Relaxed structures: Al4C3

One point defect at a time was put into Al4C3: C vacancy (6-fold site); Al vacancy (site 1 of 2); Al vacancy (site 2 of 2). The perfect cell has 28 atoms. Its lattice was held, and the atoms relaxed.

A neutral C vacancy (6-fold site) in Al4C3 (R-3m), 28-atom cell, spin-polarized, relaxed in PBEsol (VASP):
{"group": "R-3m", "cell": {"a": 6.677, "c": 24.986}, "sites": [["Al", "6c", 0, 0, 0.1292], ["Al", "6c", 0, 0, 0.2931], ["Al", "18h", 0.0005, 0.5003, 0.8704], ["Al", "18h", 0.0048, 0.5024, 0.2946], ["C", "6c", 0, 0, 0.2164], ["C", "9e", 0, 0.5, 0], ["C", "18h", 0.0004, 0.5002, 0.2171]]}

A neutral Al vacancy (site 1 of 2) in Al4C3 (R-3m), 28-atom cell, spin-polarized, relaxed in PBEsol (VASP):
{"group": "R3m", "cell": {"a": 6.677, "c": 24.986}, "sites": [["Al", "3a", 0, 0, 0.2043], ["Al", "3a", 0, 0, 0.6254], ["Al", "3a", 0, 0, 0.7938], ["Al", "9b", 0.0124, 0.5062, 0.3674], ["Al", "9b", 0.1693, 0.3385, 0.1275], ["Al", "9b", 0.1704, 0.3408, 0.5406], ["Al", "9b", 0.1722, 0.3444, 0.9663], ["C", "3a", 0, 0, 0.2803], ["C", "3a", 0, 0, 0.5003], ["C", "3a", 0, 0, 0.7174], ["C", "9b", 0.003, 0.5015, 0.4998], ["C", "9b", 0.0232, 0.5116, 0.7174], ["C", "9b", 0.1675, 0.335, 0.6172]]}

A neutral Al vacancy (site 2 of 2) in Al4C3 (R-3m), 28-atom cell, spin-polarized, relaxed in PBEsol (VASP):
{"group": "R3m", "cell": {"a": 6.677, "c": 24.986}, "sites": [["Al", "3a", 0, 0, 0.3821], ["Al", "3a", 0, 0, 0.6272], ["Al", "3a", 0, 0, 0.7903], ["Al", "9b", 0.0274, 0.5137, 0.7992], ["Al", "9b", 0.1667, 0.3335, 0.7026], ["Al", "9b", 0.1679, 0.3358, 0.9617], ["Al", "9b", 0.1708, 0.3416, 0.5366], ["C", "3a", 0, 0, 0.2913], ["C", "3a", 0, 0, 0.4998], ["C", "3a", 0, 0, 0.7123], ["C", "9b", 0.0039, 0.5019, 0.7186], ["C", "9b", 0.0196, 0.5098, 0.4959], ["C", "9b", 0.1679, 0.3358, 0.6154]]}
